Relaxed structures: GaAlN2

The Al and Ga atoms of GaAlN2 were arranged in different patterns on the sites that they share. All patterns used one cell of 12 atoms with 6 of these sites, and the atoms and the lattice relaxed.

GaAlN2 (Cm), Cm order with 56% unlike pairs, relaxed in PBE (VASP):
{"group": "Cm", "cell": {"a": 11.657, "b": 3.172, "c": 7.52, "beta": 105.0}, "sites": [["Al", "2a", 0.0553, 0, 0.6109], ["Al", "2a", 0.1107, 0, 0.2212], ["Al", "2a", 0.4468, 0, 0.887], ["Ga", "2a", 0.2218, 0.5, 0.9444], ["Ga", "2a", 0.2775, 0.5, 0.5559], ["Ga", "2a", 0.3912, 0, 0.2772], ["N", "2a", 0.0935, 0.5, 0.0742], ["N", "2a", 0.1465, 0.5, 0.6787], ["N", "2a", 0.2602, 0, 0.398], ["N", "2a", 0.3223, 0, 0.0097], ["N", "2a", 0.4335, 0.5, 0.7404], ["N", "2a", 0.4907, 0.5, 0.3522]]}

GaAlN2 (Cm), Cm order with 50% unlike pairs, relaxed in PBE (VASP):
{"group": "Cm", "cell": {"a": 11.652, "b": 3.173, "c": 7.522, "beta": 105.01}, "sites": [["Al", "2a", 0.0533, 0, 0.6019], ["Al", "2a", 0.1084, 0, 0.2181], ["Al", "2a", 0.3889, 0, 0.2726], ["Ga", "2a", 0.2185, 0.5, 0.9403], ["Ga", "2a", 0.2752, 0.5, 0.5465], ["Ga", "2a", 0.4427, 0, 0.8831], ["N", "2a", 0.0935, 0.5, 0.0742], ["N", "2a", 0.1451, 0.5, 0.6721], ["N", "2a", 0.2606, 0, 0.3889], ["N", "2a", 0.3176, 0, 0.0147], ["N", "2a", 0.4304, 0.5, 0.727], ["N", "2a", 0.4831, 0.5, 0.3423]]}

GaAlN2 (Cm), Cm order with 44% unlike pairs, relaxed in PBE (VASP):
{"group": "Cm", "cell": {"a": 11.652, "b": 3.173, "c": 7.522, "beta": 104.97}, "sites": [["Al", "2a", 0.0531, 0, 0.6082], ["Al", "2a", 0.2207, 0.5, 0.9361], ["Al", "2a", 0.4431, 0, 0.8811], ["Ga", "2a", 0.1083, 0, 0.2135], ["Ga", "2a", 0.275, 0.5, 0.5532], ["Ga", "2a", 0.3868, 0, 0.2701], ["N", "2a", 0.0941, 0.5, 0.0561], ["N", "2a", 0.1453, 0.5, 0.6791], ["N", "2a", 0.2603, 0, 0.3982], ["N", "2a", 0.3153, 0, 0.0006], ["N", "2a", 0.4304, 0.5, 0.7361], ["N", "2a", 0.485, 0.5, 0.3492]]}
